Computed properties of PbSiGe6 (I-4)

This crystal was derived from SnGe3 (I-42d; itself made from Ge by substitution) by replacing Sn by Pb, then replacing 50% of the Pb by Si in an ordered pattern.

How was it computed?
The geometry is from r2SCAN (our DFT code, 500 eV cutoff) under symmetry constraints. Single-point runs followed with LDA (GPAW). Values from PBEsol (our DFT code) and the machine-learned potential SevenNet-l3i5 follow a separate relaxation.

Computing times, on virtual CPUs of a shared AMD EPYC server
Method | k-points | One run
r2SCAN (our DFT code) | 8×8×8 | 3 min on 1 CPU
PBEsol (our DFT code) | 8×8×8 | 2.1 min on 1 CPU
LDA (GPAW) | 8×8×8 | not given
rMS-RPBEl (VASP) | 8×8×8 | not given
SCAN (VASP) | 8×8×8 | not given
HSE06 (our DFT code) | 8×8×8 | 81 s on 16 CPUs
SevenNet-l3i5 | n/a | under 1 s on 1 CPU
One run is the wall time to compute the 8-atom cell from scratch, at fixed geometry with those k-points, plus any analysis of its bands, orbitals and charges, which differs between methods.

The density of states is a broadened average over interpolated bands, and can be 20% or more from the value at the Fermi level itself.

What does the calculation predict?
Property | r2SCAN | PBEsol | SevenNet-l3i5 | LDA
Formation energy (eV/atom) | 0.098 | 0.108 | 0.086 | n/a
Volume per atom (Å³) | 24.34 | 24.28 | 25.25 | n/a
Bulk modulus (GPa) | n/a | 62 | 57 | n/a
Density of states within 0.4 eV of E_F (states/eV per atom) | 0.03 | 0.07 | n/a | 0.07
Shear modulus (GPa) | n/a | 40 | 23 | n/a
Debye temperature from elasticity (K) | n/a | 301 | 231 | n/a

It has no band gap in r2SCAN.

What is known of its stability?
At 0 K, r2SCAN finds no imaginary vibration at the zone centre. In r2SCAN it is unstable against its elements.

Where are the atoms?
The crystal is tetragonal (I-4). Its primitive cell in extended XYZ format, in Å:
8
Lattice="-2.8985 2.8985 5.7954 2.8985 -2.8985 5.7954 2.8985 2.8985 -5.7954" pbc="T T T"
Ge -1.326 1.377 4.259
Ge 0 0 5.795
Ge 1.377 1.326 7.332
Ge 4.224 1.522 -1.536
Ge 1.522 1.573 1.536
Ge 2.898 0 2.898
Si 0 2.898 2.898
Pb 0 0 0